Monoclinic TaWAl6 from first principles

TaWAl6 was derived from TaNbAl6 (C2/m; itself made from TaAl3 by substitution) by replacing Nb by W.

How was it computed?
PBEsol: plane-wave DFT (VASP), gave the structure
PET-MAD-S 1.6: machine-learned potential, relaxed for itself

Computing times, on virtual CPUs of a shared Intel Xeon (Granite Rapids) server
Method | k-points | One run
PBEsol (VASP) | 10×10×5 | not given
r2SCAN+SOC (our DFT code) | 10×10×5 | 10 min on 2 CPUs
PET-MAD-S 1.6 | n/a | under 1 s on 1 CPU
One run is the wall time to compute the 8-atom cell from scratch, at fixed geometry with those k-points, plus any analysis of its bands, orbitals and charges, which differs between methods.

The density of states is a broadened average over interpolated bands, and can be 20% or more from the value at the Fermi level itself.

What does the calculation predict?
Formation energy (eV/atom): PBEsol gives −0.216, PET-MAD-S 1.6 gives −0.300
Volume per atom (Å³): PBEsol gives 15.25, PET-MAD-S 1.6 gives 15.20
Bulk modulus (GPa): PET-MAD-S 1.6 gives 142
Density of states at E_F (states/eV per atom): PBEsol gives 0.40

It has no band gap in PBEsol.

What is known of its stability?
At 0 K, PET-MAD-S 1.6 finds no imaginary vibration in a supercell of 64 atoms.

Where are the atoms?
The crystal is monoclinic (C2/m). Its primitive cell in fractional coordinates:
a, b, c = 4.982, 4.982, 7.553 Å; α, β, γ = 112.28°, 112.28°, 45.53°
Al 0.4982 0.4982 0.7551
Al 0.7495 0.7495 0.626
Al 0.2493 0.2493 0.8761
Al 0.5018 0.5018 0.2449
Al 0.7507 0.7507 0.1239
Al 0.2505 0.2505 0.374
W 0 0 0
Ta 0 0 0.5